Relaxed structures: RbCoGaF6

The Co and Ga atoms of RbCoGaF6 were arranged in different patterns on the sites that they share. All patterns used one cell of 18 atoms with 4 of these sites, and the atoms and the lattice relaxed.

RbCoGaF6 (P312), spin-polarized, relaxed in r2SCAN:
{"group": "P312", "cell": {"a": 5.276, "c": 6.066}, "sites": [["Co", "1f", "2/3", "1/3", 0.5], ["F", "6l", 0.0192, 0.3896, 0.3228], ["Ga", "1d", "1/3", "2/3", 0.5], ["Rb", "1a", 0, 0, 0]]}

RbCoGaF6 (P312), spin-polarized, relaxed in PBEsol:
{"group": "P312", "cell": {"a": 5.282, "c": 6.036}, "sites": [["Co", "1f", "2/3", "1/3", 0.5], ["F", "6l", 0.0171, 0.3894, 0.3213], ["Ga", "1d", "1/3", "2/3", 0.5], ["Rb", "1a", 0, 0, 0]]}

RbCoGaF6 (P-31c), spin-polarized, relaxed in PBEsol:
{"group": "P-31c", "cell": {"a": 5.282, "c": 12.072}, "sites": [["Co", "2c", "1/3", "2/3", 0.25], ["F", "12i", 0.0171, 0.3894, 0.8394], ["Ga", "2d", "1/3", "2/3", 0.75], ["Rb", "2b", 0, 0, 0]]}

RbCoGaF6 (P-31m), spin-polarized, relaxed in PBEsol:
{"group": "P-31m", "cell": {"a": 5.332, "c": 12.23}, "sites": [["Co", "2c", "1/3", "2/3", 0], ["F", "6k", 0, 0.3843, 0.5864], ["F", "6k", 0, 0.3955, 0.0922], ["Ga", "2d", "1/3", "2/3", 0.5], ["Rb", "2e", 0, 0, 0.2221]]}
